Relaxed structures: In3PAsSb

One point defect at a time was put into In3PAsSb: P vacancy (site 1 of 2); In-on-As antisite; In vacancy (next to 2 As and 2 P). The perfect cell has 24 atoms. Its lattice was held, and the atoms relaxed.

In3PAsSb (P-4m2), relaxed in r2SCAN:
{"group": "P-4m2", "cell": {"a": 4.379, "c": 18.542}, "sites": [["As", "2e", 0, 0, 0.3434], ["In", "2g", 0, 0.5, 0.2621], ["In", "2g", 0, 0.5, 0.5756], ["In", "2g", 0, 0.5, 0.9237], ["P", "1a", 0, 0, 0], ["P", "1c", 0.5, 0.5, 0.5], ["Sb", "2f", 0.5, 0.5, 0.1692]]}

In3PAsSb (P-4m2), relaxed in PBEsol:
{"group": "P-4m2", "cell": {"a": 4.359, "c": 18.479}, "sites": [["As", "2e", 0, 0, 0.3433], ["In", "2g", 0, 0.5, 0.2621], ["In", "2g", 0, 0.5, 0.5755], ["In", "2g", 0, 0.5, 0.924], ["P", "1a", 0, 0, 0], ["P", "1c", 0.5, 0.5, 0.5], ["Sb", "2f", 0.5, 0.5, 0.1691]]}

A neutral P vacancy (site 1 of 2) in In3PAsSb (P-4m2), 24-atom cell, spin-polarized, relaxed in r2SCAN:
23
Lattice="-4.3791 4.3791 0 -4.3791 -4.3791 0 4.3791 0 18.5419" pbc="T T T"
In -4.72 -2.228 1.206
In -4.72 2.221 1.206
Sb -2.505 -2.272 2.996
Sb -2.505 2.265 2.996
In -2.364 -0.004 4.682
In -6.684 -0.004 4.84
As -4.472 -0.004 6.319
As -0.163 -0.004 6.288
In -4.447 -2.205 7.837
In -4.447 2.198 7.837
P -2.239 -2.208 9.276
P -2.239 2.2 9.276
In -2.169 -0.004 10.678
In 2.187 -0.004 10.735
As -4.319 -0.004 12.226
As 0 -0.004 12.262
In 0.082 -2.215 13.784
In 0.082 2.207 13.784
Sb -2.082 -2.482 15.586
Sb -2.082 2.475 15.586
In -1.421 -0.004 16.592
In 2.797 -0.004 17.919
P 0.182 -0.004 18.531

A neutral P vacancy (site 1 of 2) in In3PAsSb (P-4m2), 24-atom cell, spin-polarized, relaxed in PBEsol:
23
Lattice="-4.3588 4.3588 0 -4.3588 -4.3588 0 4.3588 0 18.4791" pbc="T T T"
In -4.704 -2.203 1.191
In -4.704 2.196 1.191
Sb -2.502 -2.266 2.972
Sb -2.502 2.259 2.972
In -2.343 -0.004 4.65
In -6.64 -0.004 4.823
As -4.436 -0.004 6.292
As -0.158 -0.004 6.256
In -4.423 -2.197 7.812
In -4.423 2.19 7.812
P -2.227 -2.2 9.246
P -2.227 2.193 9.246
In -2.159 -0.004 10.642
In 2.179 -0.004 10.709
As -4.296 -0.004 12.197
As -0.005 -0.004 12.231
In 0.063 -2.202 13.754
In 0.063 2.195 13.754
Sb -2.09 -2.504 15.555
Sb -2.09 2.497 15.555
In -1.415 -0.004 16.506
In 2.814 -0.004 17.879
P 0.199 -0.004 18.439

A neutral In-on-As antisite in In3PAsSb (P-4m2), 24-atom cell, spin-polarized, relaxed in r2SCAN:
24
Lattice="-4.3791 4.3791 0 -4.3791 -4.3791 0 4.3791 0 18.5419" pbc="T T T"
P 0 0 0.012
P -4.379 0 0.107
In -4.379 -2.218 1.446
In -4.379 2.218 1.446
Sb -2.19 -2.19 3.139
Sb -2.19 2.19 3.139
In -6.545 0 4.835
In -2.213 0 4.835
As -4.379 0 6.343
As 0 0 6.274
In -4.379 -2.218 7.785
In -4.379 2.218 7.785
P -2.19 -2.19 9.166
P -2.19 2.19 9.166
In -2.222 0 10.565
In 2.222 0 10.565
As -4.379 0 12.141
In 0 0 12.243
In 0 -2.314 13.777
In 0 2.314 13.777
Sb -2.19 -2.19 15.487
Sb -2.19 2.19 15.487
In -2.148 0 17.22
In 2.148 0 17.22

A neutral In-on-As antisite in In3PAsSb (P-4m2), 24-atom cell, spin-polarized, relaxed in PBEsol:
24
Lattice="-4.3588 4.3588 0 -4.3588 -4.3588 0 4.3588 0 18.4791" pbc="T T T"
P 0 0 0.004
P -4.359 0 0.111
In -4.359 -2.212 1.436
In -4.359 2.212 1.436
Sb -2.179 -2.179 3.125
Sb -2.179 2.179 3.125
In -6.513 0 4.818
In -2.205 0 4.818
As -4.359 0 6.326
As 0 0 6.253
In -4.359 -2.208 7.764
In -4.359 2.208 7.764
P -2.179 -2.179 9.143
P -2.179 2.179 9.143
In -2.209 0 10.529
In 2.209 0 10.529
As -4.359 0 12.091
In 0 0 12.213
In 0 -2.315 13.728
In 0 2.315 13.728
Sb -2.179 -2.179 15.429
Sb -2.179 2.179 15.429
In -2.134 0 17.164
In 2.134 0 17.164

A neutral In vacancy (next to 2 As and 2 P) in In3PAsSb (P-4m2), 24-atom cell, relaxed in r2SCAN:
23
Lattice="-4.3791 4.3791 0 -4.3791 -4.3791 0 4.3791 0 18.5419" pbc="T T T"
P -4.379 -4.369 0.02
P -4.379 -0.01 0.02
In -4.379 2.19 1.43
In -4.379 -2.19 1.487
Sb -2.158 -2.19 3.235
Sb -2.221 2.19 3.235
In -6.569 0 5.078
In -2.19 0 5.078
As -4.379 -0.18 6.555
As 0 0.18 6.555
In -4.379 2.19 7.787
P -2.169 -2.19 9.152
P -2.21 2.19 9.152
In -2.19 0 10.492
In 2.19 0 10.492
As -4.379 0 12.082
As 0 0 12.082
In 0 -2.19 13.582
In 0 2.19 13.586
Sb -2.191 -2.19 15.372
Sb -2.188 2.19 15.372
In -2.19 0 17.123
In 2.19 0 17.123

A neutral In vacancy (next to 2 As and 2 P) in In3PAsSb (P-4m2), 24-atom cell, relaxed in PBEsol:
23
Lattice="-4.3588 4.3588 0 -4.3588 -4.3588 0 4.3588 0 18.4791" pbc="T T T"
P -4.359 -4.342 0.031
P -4.359 -0.017 0.031
In -4.359 2.179 1.431
In -4.359 -2.179 1.517
Sb -2.135 -2.179 3.268
Sb -2.223 2.179 3.268
In -6.538 0 5.119
In -2.179 0 5.119
As -4.359 -0.242 6.612
As 0 0.242 6.612
In -4.359 2.179 7.794
P -2.244 -2.179 9.04
P -2.114 2.179 9.04
In -2.179 0 10.395
In 2.179 0 10.395
As -4.359 0.017 11.997
As 0 -0.017 11.997
In 0 -2.179 13.522
In 0 2.179 13.482
Sb -2.195 -2.179 15.307
Sb -2.164 2.179 15.307
In -2.179 0 17.071
In 2.179 0 17.071
